Relaxed structures: C9H8BrNO2

Hydrostatic pressure was applied to C9H8BrNO2. The atoms and the lattice relaxed at each pressure.

C9H8BrNO2 (P-1), relaxed in HSE06+D3 (VASP):
{"group": "P-1", "cell": {"a": 6.828, "b": 7.257, "c": 9.705, "alpha": 104.31, "beta": 95.27, "gamma": 104.02}, "sites": [["Br", "2i", 0.0942, 0.7491, 0.9164], ["C", "2i", 0.1724, 0.7182, 0.6318], ["C", "2i", 0.2623, 0.7596, 0.7743], ["C", "2i", 0.2934, 0.7275, 0.5259], ["C", "2i", 0.3525, 0.2086, 0.5425], ["C", "2i", 0.3913, 0.2682, 0.6873], ["C", "2i", 0.4065, 0.1767, 0.2946], ["C", "2i", 0.4104, 0.6343, 0.2154], ["C", "2i", 0.4735, 0.8127, 0.812], ["C", "2i", 0.4927, 0.222, 0.4399], ["H", "2i", 0.0079, 0.6806, 0.6034], ["H", "2i", 0.1934, 0.1396, 0.4951], ["H", "2i", 0.2186, 0.7018, 0.4174], ["H", "2i", 0.2416, 0.1308, 0.2644], ["H", "2i", 0.3156, 0.526, 0.2589], ["H", "2i", 0.3263, 0.7407, 0.2021], ["H", "2i", 0.4318, 0.5575, 0.1092], ["H", "2i", 0.4558, 0.1553, 0.0772], ["N", "2i", 0.2133, 0.227, 0.7584], ["O", "2i", 0.0402, 0.1625, 0.6871], ["O", "2i", 0.2442, 0.2584, 0.8899]]}

C9H8BrNO2 (P-1), relaxed in rVV10 (our DFT code):
{"group": "P-1", "cell": {"a": 6.808, "b": 6.96, "c": 9.636, "alpha": 103.12, "beta": 95.52, "gamma": 103.95}, "sites": [["Br", "2i", 0.0861, 0.7529, 0.9239], ["C", "2i", 0.1668, 0.7138, 0.634], ["C", "2i", 0.2582, 0.7596, 0.7784], ["C", "2i", 0.2887, 0.7216, 0.5264], ["C", "2i", 0.3534, 0.212, 0.5425], ["C", "2i", 0.3932, 0.2698, 0.6892], ["C", "2i", 0.4051, 0.6367, 0.2139], ["C", "2i", 0.4073, 0.1756, 0.2917], ["C", "2i", 0.4715, 0.8149, 0.8165], ["C", "2i", 0.4946, 0.2247, 0.4391], ["H", "2i", 0.0008, 0.6741, 0.6056], ["H", "2i", 0.1923, 0.1454, 0.4948], ["H", "2i", 0.2129, 0.6928, 0.4165], ["H", "2i", 0.2408, 0.1278, 0.2615], ["H", "2i", 0.3098, 0.5174, 0.2543], ["H", "2i", 0.3201, 0.7511, 0.2074], ["H", "2i", 0.4239, 0.5662, 0.1043], ["H", "2i", 0.4568, 0.1508, 0.0715], ["N", "2i", 0.2125, 0.2312, 0.762], ["O", "2i", 0.0354, 0.1653, 0.6898], ["O", "2i", 0.243, 0.2655, 0.8968]]}

C9H8BrNO2 (P-1), relaxed in r2SCAN+D3(BJ) (our DFT code):
{"group": "P-1", "cell": {"a": 6.832, "b": 6.966, "c": 9.642, "alpha": 103.24, "beta": 95.26, "gamma": 104.07}, "sites": [["Br", "2i", 0.0891, 0.7511, 0.9199], ["C", "2i", 0.1682, 0.7153, 0.6327], ["C", "2i", 0.2583, 0.7595, 0.7759], ["C", "2i", 0.2894, 0.7234, 0.5258], ["C", "2i", 0.3556, 0.2112, 0.5429], ["C", "2i", 0.3945, 0.2698, 0.6884], ["C", "2i", 0.4066, 0.6354, 0.2153], ["C", "2i", 0.4102, 0.1762, 0.294], ["C", "2i", 0.4695, 0.814, 0.8136], ["C", "2i", 0.4962, 0.2241, 0.4401], ["H", "2i", 0.0039, 0.6766, 0.6048], ["H", "2i", 0.1964, 0.144, 0.4958], ["H", "2i", 0.2151, 0.6958, 0.4168], ["H", "2i", 0.2454, 0.1293, 0.2643], ["H", "2i", 0.3126, 0.5179, 0.2566], ["H", "2i", 0.3221, 0.7479, 0.2076], ["H", "2i", 0.4266, 0.564, 0.107], ["H", "2i", 0.4603, 0.1526, 0.0752], ["N", "2i", 0.2153, 0.2303, 0.7605], ["O", "2i", 0.0421, 0.166, 0.6892], ["O", "2i", 0.2449, 0.2628, 0.8928]]}

C9H8BrNO2 (P-1), relaxed in r2SCAN+D4 (our DFT code):
{"group": "P-1", "cell": {"a": 6.839, "b": 7.032, "c": 9.668, "alpha": 103.96, "beta": 95.03, "gamma": 104.06}, "sites": [["Br", "2i", 0.0903, 0.7507, 0.9195], ["C", "2i", 0.1698, 0.7173, 0.6328], ["C", "2i", 0.2595, 0.7599, 0.7756], ["C", "2i", 0.2911, 0.7258, 0.5262], ["C", "2i", 0.3544, 0.2104, 0.5425], ["C", "2i", 0.3928, 0.2696, 0.688], ["C", "2i", 0.4092, 0.6339, 0.2152], ["C", "2i", 0.4094, 0.1765, 0.294], ["C", "2i", 0.4703, 0.8135, 0.8134], ["C", "2i", 0.4949, 0.2231, 0.4398], ["H", "2i", 0.0058, 0.6795, 0.6051], ["H", "2i", 0.1955, 0.1425, 0.4952], ["H", "2i", 0.2172, 0.6998, 0.4175], ["H", "2i", 0.2448, 0.1305, 0.2643], ["H", "2i", 0.3137, 0.521, 0.2579], ["H", "2i", 0.326, 0.7454, 0.2045], ["H", "2i", 0.4299, 0.5578, 0.1079], ["H", "2i", 0.4599, 0.154, 0.0756], ["N", "2i", 0.2138, 0.2288, 0.7599], ["O", "2i", 0.041, 0.1647, 0.6887], ["O", "2i", 0.244, 0.2599, 0.8919]]}

C9H8BrNO2 (P-1), at 2 GPa, relaxed in HSE06+D3 (VASP):
{"group": "P-1", "cell": {"a": 6.652, "b": 6.674, "c": 9.484, "alpha": 102.48, "beta": 96.03, "gamma": 103.92}, "sites": [["Br", "2i", 0.0857, 0.7536, 0.9276], ["C", "2i", 0.1627, 0.7116, 0.6379], ["C", "2i", 0.2566, 0.7593, 0.7835], ["C", "2i", 0.2853, 0.7187, 0.5299], ["C", "2i", 0.3529, 0.214, 0.54], ["C", "2i", 0.396, 0.6381, 0.2173], ["C", "2i", 0.3971, 0.2715, 0.6869], ["C", "2i", 0.4051, 0.1762, 0.2875], ["C", "2i", 0.4732, 0.8146, 0.8215], ["C", "2i", 0.4951, 0.2263, 0.4352], ["H", "2i", 0.0061, 0.3285, 0.3905], ["H", "2i", 0.1884, 0.1478, 0.4931], ["H", "2i", 0.2076, 0.6887, 0.419], ["H", "2i", 0.2358, 0.1272, 0.2571], ["H", "2i", 0.3009, 0.5105, 0.2554], ["H", "2i", 0.3103, 0.758, 0.2165], ["H", "2i", 0.4117, 0.5722, 0.1054], ["H", "2i", 0.4531, 0.151, 0.0657], ["N", "2i", 0.2167, 0.236, 0.7605], ["O", "2i", 0.0379, 0.1686, 0.6891], ["O", "2i", 0.2492, 0.2743, 0.8949]]}

C9H8BrNO2 (P-1), at 2 GPa, relaxed in rVV10 (our DFT code):
{"group": "P-1", "cell": {"a": 6.557, "b": 6.654, "c": 9.48, "alpha": 96.29, "beta": 101.98, "gamma": 104.05}, "sites": [["Br", "2i", 0.2463, 0.9186, 0.0682], ["C", "2i", 0.1736, 0.4036, 0.2853], ["C", "2i", 0.1837, 0.5262, 0.1758], ["C", "2i", 0.2127, 0.3523, 0.5392], ["C", "2i", 0.225, 0.4947, 0.4345], ["C", "2i", 0.2406, 0.7446, 0.2145], ["C", "2i", 0.2714, 0.3974, 0.6878], ["C", "2i", 0.2815, 0.7167, 0.4697], ["C", "2i", 0.2891, 0.8399, 0.361], ["C", "2i", 0.3625, 0.6068, 0.7834], ["H", "2i", 0.1236, 0.2329, 0.2546], ["H", "2i", 0.1463, 0.1864, 0.4918], ["H", "2i", 0.1493, 0.4517, 0.0623], ["H", "2i", 0.2399, 0.6932, 0.7837], ["H", "2i", 0.3117, 0.7953, 0.5813], ["H", "2i", 0.3304, 0.01, 0.3897], ["H", "2i", 0.4294, 0.5929, 0.8962], ["H", "2i", 0.4933, 0.7025, 0.7445], ["N", "2i", 0.2366, 0.2161, 0.7627], ["O", "2i", 0.1675, 0.0329, 0.6908], ["O", "2i", 0.2775, 0.2498, 0.8997]]}

C9H8BrNO2 (P-1), at 2 GPa, relaxed in r2SCAN+D4 (our DFT code):
{"group": "P-1", "cell": {"a": 6.547, "b": 6.669, "c": 9.456, "alpha": 95.97, "beta": 102.26, "gamma": 104.12}, "sites": [["Br", "2i", 0.2474, 0.9163, 0.0711], ["C", "2i", 0.1754, 0.4062, 0.2869], ["C", "2i", 0.1853, 0.5283, 0.1777], ["C", "2i", 0.2133, 0.3538, 0.5397], ["C", "2i", 0.2255, 0.4958, 0.4353], ["C", "2i", 0.2412, 0.7445, 0.2163], ["C", "2i", 0.2716, 0.3978, 0.6875], ["C", "2i", 0.2806, 0.7155, 0.4704], ["C", "2i", 0.2883, 0.8383, 0.3621], ["C", "2i", 0.3624, 0.6045, 0.7831], ["H", "2i", 0.1265, 0.2372, 0.2566], ["H", "2i", 0.1469, 0.1896, 0.4925], ["H", "2i", 0.1516, 0.4554, 0.0646], ["H", "2i", 0.24, 0.6896, 0.7837], ["H", "2i", 0.3095, 0.7923, 0.5815], ["H", "2i", 0.3285, 0.0067, 0.3904], ["H", "2i", 0.4294, 0.5895, 0.8953], ["H", "2i", 0.4919, 0.7002, 0.7444], ["N", "2i", 0.2362, 0.2171, 0.7619], ["O", "2i", 0.1687, 0.0381, 0.6904], ["O", "2i", 0.275, 0.2498, 0.8968]]}

C9H8BrNO2 (P-1), at 4 GPa, relaxed in HSE06+D3 (VASP):
{"group": "P-1", "cell": {"a": 6.404, "b": 6.554, "c": 9.358, "alpha": 96.48, "beta": 101.81, "gamma": 104.01}, "sites": [["Br", "2i", 0.247, 0.919, 0.0684], ["C", "2i", 0.1749, 0.4032, 0.2838], ["C", "2i", 0.1849, 0.5263, 0.174], ["C", "2i", 0.2133, 0.3515, 0.5386], ["C", "2i", 0.2258, 0.4949, 0.4331], ["C", "2i", 0.2416, 0.7462, 0.2131], ["C", "2i", 0.2719, 0.3987, 0.6872], ["C", "2i", 0.2822, 0.7179, 0.4691], ["C", "2i", 0.2902, 0.8418, 0.3603], ["C", "2i", 0.3619, 0.6099, 0.7829], ["H", "2i", 0.1247, 0.2312, 0.2528], ["H", "2i", 0.1464, 0.184, 0.4915], ["H", "2i", 0.1508, 0.4514, 0.0598], ["H", "2i", 0.2362, 0.6957, 0.7822], ["H", "2i", 0.312, 0.7967, 0.5814], ["H", "2i", 0.3313, 0.0131, 0.3893], ["H", "2i", 0.4286, 0.5967, 0.8964], ["H", "2i", 0.4951, 0.7066, 0.7445], ["N", "2i", 0.2384, 0.2176, 0.7621], ["O", "2i", 0.1682, 0.0348, 0.6906], ["O", "2i", 0.2807, 0.2521, 0.8982]]}

C9H8BrNO2 (P-1), at 4 GPa, relaxed in rVV10 (our DFT code):
{"group": "P-1", "cell": {"a": 6.331, "b": 6.535, "c": 9.41, "alpha": 96.7, "beta": 101.49, "gamma": 103.66}, "sites": [["Br", "2i", 0.2451, 0.9212, 0.0641], ["C", "2i", 0.1721, 0.401, 0.2827], ["C", "2i", 0.1823, 0.5244, 0.1724], ["C", "2i", 0.2127, 0.3519, 0.5381], ["C", "2i", 0.2251, 0.4949, 0.4326], ["C", "2i", 0.2405, 0.7462, 0.211], ["C", "2i", 0.2723, 0.4006, 0.6875], ["C", "2i", 0.2831, 0.7208, 0.4678], ["C", "2i", 0.2908, 0.8447, 0.3582], ["C", "2i", 0.3633, 0.6146, 0.7817], ["H", "2i", 0.1206, 0.2275, 0.2522], ["H", "2i", 0.1455, 0.1828, 0.4913], ["H", "2i", 0.1477, 0.4478, 0.0583], ["H", "2i", 0.2359, 0.7027, 0.7805], ["H", "2i", 0.3132, 0.8014, 0.5799], ["H", "2i", 0.3328, 0.0176, 0.3866], ["H", "2i", 0.431, 0.603, 0.8955], ["H", "2i", 0.4984, 0.7103, 0.7421], ["N", "2i", 0.2391, 0.2192, 0.7637], ["O", "2i", 0.1656, 0.0317, 0.6926], ["O", "2i", 0.285, 0.2553, 0.9018]]}

C9H8BrNO2 (P-1), at 4 GPa, relaxed in r2SCAN+D4 (our DFT code):
{"group": "P-1", "cell": {"a": 6.309, "b": 6.551, "c": 9.361, "alpha": 96.43, "beta": 101.74, "gamma": 103.97}, "sites": [["Br", "2i", 0.2456, 0.9193, 0.0666], ["C", "2i", 0.174, 0.4032, 0.2834], ["C", "2i", 0.1841, 0.5264, 0.1734], ["C", "2i", 0.2132, 0.3525, 0.5382], ["C", "2i", 0.2255, 0.4955, 0.433], ["C", "2i", 0.241, 0.7463, 0.2125], ["C", "2i", 0.2725, 0.4004, 0.6873], ["C", "2i", 0.2821, 0.7191, 0.4686], ["C", "2i", 0.2898, 0.843, 0.3595], ["C", "2i", 0.3628, 0.6122, 0.782], ["H", "2i", 0.1236, 0.2312, 0.2529], ["H", "2i", 0.1462, 0.185, 0.4914], ["H", "2i", 0.1505, 0.4518, 0.0594], ["H", "2i", 0.2354, 0.6985, 0.7802], ["H", "2i", 0.3112, 0.7977, 0.5806], ["H", "2i", 0.3307, 0.0143, 0.3878], ["H", "2i", 0.4299, 0.5999, 0.8956], ["H", "2i", 0.4977, 0.7084, 0.743], ["N", "2i", 0.2393, 0.2194, 0.7632], ["O", "2i", 0.1688, 0.0359, 0.6923], ["O", "2i", 0.2827, 0.2549, 0.8996]]}

C9H8BrNO2 (P-1), at 6 GPa, relaxed in HSE06+D3 (VASP):
{"group": "P-1", "cell": {"a": 6.222, "b": 6.469, "c": 9.279, "alpha": 96.83, "beta": 101.35, "gamma": 103.96}, "sites": [["Br", "2i", 0.2451, 0.9211, 0.0649], ["C", "2i", 0.1741, 0.4009, 0.2814], ["C", "2i", 0.1844, 0.5251, 0.1709], ["C", "2i", 0.2134, 0.3507, 0.5377], ["C", "2i", 0.226, 0.4948, 0.4316], ["C", "2i", 0.2413, 0.7476, 0.2104], ["C", "2i", 0.2724, 0.4009, 0.6873], ["C", "2i", 0.2834, 0.7207, 0.4682], ["C", "2i", 0.2911, 0.8456, 0.3587], ["C", "2i", 0.3617, 0.6158, 0.7822], ["H", "2i", 0.123, 0.2267, 0.2501], ["H", "2i", 0.1465, 0.1807, 0.4907], ["H", "2i", 0.1507, 0.4489, 0.0559], ["H", "2i", 0.232, 0.7022, 0.7794], ["H", "2i", 0.313, 0.8006, 0.5813], ["H", "2i", 0.3326, 0.019, 0.3878], ["H", "2i", 0.4276, 0.6044, 0.8969], ["H", "2i", 0.4996, 0.713, 0.7439], ["N", "2i", 0.2401, 0.2197, 0.7633], ["O", "2i", 0.1675, 0.0339, 0.6919], ["O", "2i", 0.2863, 0.2561, 0.9005]]}

C9H8BrNO2 (P-1), at 6 GPa, relaxed in rVV10 (our DFT code):
{"group": "P-1", "cell": {"a": 6.172, "b": 6.47, "c": 9.332, "alpha": 97.02, "beta": 101.19, "gamma": 103.65}, "sites": [["Br", "2i", 0.2443, 0.9229, 0.0615], ["C", "2i", 0.1714, 0.3991, 0.28], ["C", "2i", 0.1819, 0.5234, 0.1693], ["C", "2i", 0.2126, 0.3508, 0.5368], ["C", "2i", 0.2251, 0.4945, 0.4309], ["C", "2i", 0.2404, 0.7472, 0.2087], ["C", "2i", 0.2727, 0.402, 0.6873], ["C", "2i", 0.2839, 0.7226, 0.467], ["C", "2i", 0.2916, 0.8472, 0.3569], ["C", "2i", 0.3631, 0.6189, 0.7812], ["H", "2i", 0.1191, 0.2239, 0.2491], ["H", "2i", 0.1451, 0.1798, 0.4899], ["H", "2i", 0.1479, 0.4461, 0.0543], ["H", "2i", 0.2324, 0.7076, 0.778], ["H", "2i", 0.314, 0.8039, 0.58], ["H", "2i", 0.3337, 0.0217, 0.3857], ["H", "2i", 0.4298, 0.609, 0.8963], ["H", "2i", 0.4974, 0.2849, 0.2579], ["N", "2i", 0.241, 0.2207, 0.7643], ["O", "2i", 0.1656, 0.0306, 0.6932], ["O", "2i", 0.2897, 0.2583, 0.9035]]}

C9H8BrNO2 (P-1), at 6 GPa, relaxed in r2SCAN+D3(BJ) (our DFT code):
{"group": "P-1", "cell": {"a": 6.132, "b": 6.456, "c": 9.291, "alpha": 96.83, "beta": 101.28, "gamma": 103.89}, "sites": [["Br", "2i", 0.2447, 0.9211, 0.0631], ["C", "2i", 0.1722, 0.3998, 0.2808], ["C", "2i", 0.1828, 0.5241, 0.1702], ["C", "2i", 0.2127, 0.351, 0.5372], ["C", "2i", 0.225, 0.4946, 0.4312], ["C", "2i", 0.2406, 0.7471, 0.2096], ["C", "2i", 0.2732, 0.4026, 0.6871], ["C", "2i", 0.2828, 0.7217, 0.4672], ["C", "2i", 0.2908, 0.8465, 0.3575], ["C", "2i", 0.3636, 0.6187, 0.7806], ["H", "2i", 0.1206, 0.2253, 0.25], ["H", "2i", 0.1451, 0.1806, 0.4908], ["H", "2i", 0.1494, 0.4478, 0.0555], ["H", "2i", 0.2326, 0.7062, 0.7773], ["H", "2i", 0.3115, 0.8018, 0.5799], ["H", "2i", 0.3322, 0.0203, 0.386], ["H", "2i", 0.4306, 0.6085, 0.8953], ["H", "2i", 0.4974, 0.2851, 0.2587], ["N", "2i", 0.2416, 0.222, 0.7644], ["O", "2i", 0.1685, 0.0345, 0.694], ["O", "2i", 0.2886, 0.2597, 0.9017]]}

C9H8BrNO2 (P-1), at 6 GPa, relaxed in r2SCAN+D4 (our DFT code):
{"group": "P-1", "cell": {"a": 6.145, "b": 6.467, "c": 9.288, "alpha": 96.75, "beta": 101.35, "gamma": 103.93}, "sites": [["Br", "2i", 0.2444, 0.921, 0.0633], ["C", "2i", 0.1727, 0.4007, 0.281], ["C", "2i", 0.1832, 0.5248, 0.1704], ["C", "2i", 0.2129, 0.3513, 0.5371], ["C", "2i", 0.2252, 0.4949, 0.4312], ["C", "2i", 0.2407, 0.7473, 0.2098], ["C", "2i", 0.273, 0.4022, 0.6871], ["C", "2i", 0.283, 0.7214, 0.4674], ["C", "2i", 0.2908, 0.8463, 0.3577], ["C", "2i", 0.3633, 0.6177, 0.7809], ["H", "2i", 0.1214, 0.2265, 0.2502], ["H", "2i", 0.1455, 0.1813, 0.4905], ["H", "2i", 0.15, 0.449, 0.0556], ["H", "2i", 0.2325, 0.7051, 0.7773], ["H", "2i", 0.3119, 0.8012, 0.5802], ["H", "2i", 0.3321, 0.0197, 0.3861], ["H", "2i", 0.4299, 0.6074, 0.8957], ["H", "2i", 0.4975, 0.2859, 0.2581], ["N", "2i", 0.2413, 0.2214, 0.7642], ["O", "2i", 0.1684, 0.0345, 0.6937], ["O", "2i", 0.2882, 0.2588, 0.9016]]}

C9H8BrNO2 (P-1), at 8 GPa, relaxed in HSE06+D3 (VASP):
{"group": "P-1", "cell": {"a": 6.081, "b": 6.398, "c": 9.225, "alpha": 97.1, "beta": 101.06, "gamma": 103.84}, "sites": [["Br", "2i", 0.2438, 0.9225, 0.0627], ["C", "2i", 0.1727, 0.3991, 0.2798], ["C", "2i", 0.183, 0.5239, 0.1689], ["C", "2i", 0.2128, 0.35, 0.5371], ["C", "2i", 0.2255, 0.4946, 0.4305], ["C", "2i", 0.241, 0.7485, 0.2086], ["C", "2i", 0.2731, 0.4026, 0.6874], ["C", "2i", 0.284, 0.7228, 0.4674], ["C", "2i", 0.2918, 0.8482, 0.3575], ["C", "2i", 0.3625, 0.6206, 0.7815], ["H", "2i", 0.1207, 0.2231, 0.2485], ["H", "2i", 0.1452, 0.178, 0.4903], ["H", "2i", 0.1493, 0.4466, 0.0535], ["H", "2i", 0.2301, 0.7082, 0.7779], ["H", "2i", 0.3135, 0.8038, 0.581], ["H", "2i", 0.3338, 0.0235, 0.3866], ["H", "2i", 0.4292, 0.6107, 0.8969], ["H", "2i", 0.4967, 0.2825, 0.2575], ["N", "2i", 0.2419, 0.2215, 0.7644], ["O", "2i", 0.1676, 0.033, 0.6934], ["O", "2i", 0.2902, 0.2597, 0.9022]]}

C9H8BrNO2 (P-1), at 8 GPa, relaxed in rVV10 (our DFT code):
{"group": "P-1", "cell": {"a": 6.05, "b": 6.409, "c": 9.283, "alpha": 97.26, "beta": 100.95, "gamma": 103.65}, "sites": [["Br", "2i", 0.2436, 0.9241, 0.0595], ["C", "2i", 0.1707, 0.3974, 0.2782], ["C", "2i", 0.1816, 0.5224, 0.1672], ["C", "2i", 0.212, 0.3498, 0.5358], ["C", "2i", 0.2247, 0.494, 0.4295], ["C", "2i", 0.2405, 0.7483, 0.2071], ["C", "2i", 0.2732, 0.4033, 0.6869], ["C", "2i", 0.2841, 0.7242, 0.4662], ["C", "2i", 0.292, 0.8497, 0.356], ["C", "2i", 0.3633, 0.623, 0.7803], ["H", "2i", 0.1179, 0.2206, 0.247], ["H", "2i", 0.1441, 0.177, 0.4889], ["H", "2i", 0.1483, 0.4445, 0.0518], ["H", "2i", 0.23, 0.7121, 0.7763], ["H", "2i", 0.3136, 0.8065, 0.5797], ["H", "2i", 0.3343, 0.0257, 0.3847], ["H", "2i", 0.4305, 0.6142, 0.896], ["H", "2i", 0.4945, 0.2805, 0.2592], ["N", "2i", 0.2426, 0.2222, 0.7648], ["O", "2i", 0.1654, 0.0297, 0.6938], ["O", "2i", 0.2932, 0.2611, 0.9046]]}

C9H8BrNO2 (P-1), at 8 GPa, relaxed in r2SCAN+D3(BJ) (our DFT code):
{"group": "P-1", "cell": {"a": 6.009, "b": 6.387, "c": 9.241, "alpha": 97.08, "beta": 101.0, "gamma": 103.81}, "sites": [["Br", "2i", 0.2437, 0.9224, 0.0609], ["C", "2i", 0.1707, 0.3978, 0.2791], ["C", "2i", 0.1815, 0.5227, 0.1681], ["C", "2i", 0.2121, 0.35, 0.5365], ["C", "2i", 0.2244, 0.4942, 0.43], ["C", "2i", 0.2401, 0.748, 0.2078], ["C", "2i", 0.2737, 0.4042, 0.6872], ["C", "2i", 0.283, 0.7237, 0.4664], ["C", "2i", 0.2913, 0.8492, 0.3564], ["C", "2i", 0.3644, 0.6233, 0.7798], ["H", "2i", 0.1183, 0.2215, 0.2482], ["H", "2i", 0.1439, 0.1776, 0.4904], ["H", "2i", 0.1485, 0.4456, 0.0529], ["H", "2i", 0.231, 0.7118, 0.7758], ["H", "2i", 0.3113, 0.8048, 0.5796], ["H", "2i", 0.3329, 0.0246, 0.3848], ["H", "2i", 0.4321, 0.6146, 0.8951], ["H", "2i", 0.494, 0.2803, 0.2602], ["N", "2i", 0.2438, 0.2239, 0.7654], ["O", "2i", 0.1687, 0.0338, 0.6955], ["O", "2i", 0.2932, 0.2633, 0.9034]]}

C9H8BrNO2 (P-1), at 8 GPa, relaxed in r2SCAN+D4 (our DFT code):
{"group": "P-1", "cell": {"a": 6.017, "b": 6.398, "c": 9.232, "alpha": 97.01, "beta": 100.98, "gamma": 103.88}, "sites": [["Br", "2i", 0.2436, 0.9225, 0.0612], ["C", "2i", 0.1713, 0.3986, 0.2792], ["C", "2i", 0.1822, 0.5235, 0.1682], ["C", "2i", 0.2122, 0.3502, 0.5365], ["C", "2i", 0.2246, 0.4944, 0.4301], ["C", "2i", 0.2403, 0.7482, 0.208], ["C", "2i", 0.2735, 0.4037, 0.687], ["C", "2i", 0.2831, 0.7234, 0.4666], ["C", "2i", 0.2913, 0.8489, 0.3565], ["C", "2i", 0.364, 0.6223, 0.7799], ["H", "2i", 0.1192, 0.2225, 0.2483], ["H", "2i", 0.1442, 0.1782, 0.4902], ["H", "2i", 0.1492, 0.4467, 0.0529], ["H", "2i", 0.2306, 0.7104, 0.7759], ["H", "2i", 0.3116, 0.8042, 0.5798], ["H", "2i", 0.3329, 0.0241, 0.385], ["H", "2i", 0.4312, 0.6133, 0.8954], ["H", "2i", 0.4941, 0.2811, 0.2597], ["N", "2i", 0.2432, 0.2231, 0.7651], ["O", "2i", 0.1681, 0.0335, 0.6949], ["O", "2i", 0.2929, 0.2622, 0.9032]]}
